Relaxed structures: Al3As2Sb

In Al3As2Sb, one Sb atom in 4 was replaced by Si, Ge or Sn. All runs used one cell of 24 atoms, in which the atoms and the lattice relaxed.

Si substituting for Sb in Al3As2Sb (P3m1), 1 in 4, relaxed in PBEsol (VASP):
{"group": "P3m1", "cell": {"a": 8.155, "c": 10.159}, "sites": [["Al", "1a", 0, 0, 0.3343], ["Al", "1b", "1/3", "2/3", 0.6842], ["Al", "1c", "2/3", "1/3", 0.9966], ["Al", "3d", 0.001, 0.5005, 0.3179], ["Al", "3d", 0.1658, 0.3315, 0.0028], ["Al", "3d", 0.3075, 0.1538, 0.6806], ["As", "1b", "1/3", "2/3", 0.9259], ["As", "1c", "2/3", "1/3", 0.2398], ["As", "3d", 0.1649, 0.3299, 0.2446], ["As", "3d", 0.3317, 0.1658, 0.9219], ["Sb", "3d", 0.5029, 0.0059, 0.58], ["Si", "1a", 0, 0, 0.5756]]}

Ge substituting for Sb in Al3As2Sb (P3m1), 1 in 4, spin-polarized, relaxed in PBEsol (VASP):
{"group": "P3m1", "cell": {"a": 8.162, "c": 10.166}, "sites": [["Al", "1a", 0, 0, 0.3321], ["Al", "1b", "1/3", "2/3", 0.684], ["Al", "1c", "2/3", "1/3", 0.9974], ["Al", "3d", 0.001, 0.5005, 0.3181], ["Al", "3d", 0.166, 0.3319, 0.0025], ["Al", "3d", 0.3102, 0.1551, 0.6812], ["As", "1b", "1/3", "2/3", 0.9256], ["As", "1c", "2/3", "1/3", 0.2403], ["As", "3d", 0.1652, 0.3304, 0.2443], ["As", "3d", 0.3319, 0.166, 0.9225], ["Ge", "1a", 0, 0, 0.5748], ["Sb", "3d", 0.5025, 0.0051, 0.5801]]}

Sn substituting for Sb in Al3As2Sb (P3m1), 1 in 4, spin-polarized, relaxed in PBEsol (VASP):
{"group": "P3m1", "cell": {"a": 8.208, "c": 10.252}, "sites": [["Al", "1a", 0, 0, 0.3166], ["Al", "1b", "1/3", "2/3", 0.6811], ["Al", "1c", "2/3", "1/3", 0.0039], ["Al", "3d", 0.0008, 0.5004, 0.3185], ["Al", "3d", 0.1676, 0.3352, 0.0005], ["Al", "3d", 0.328, 0.164, 0.6875], ["As", "1b", "1/3", "2/3", 0.9208], ["As", "1c", "2/3", "1/3", 0.2443], ["As", "3d", 0.1672, 0.3345, 0.2406], ["As", "3d", 0.3344, 0.1672, 0.9269], ["Sb", "3d", 0.5013, 0.0027, 0.5796], ["Sn", "1a", 0, 0, 0.5724]]}
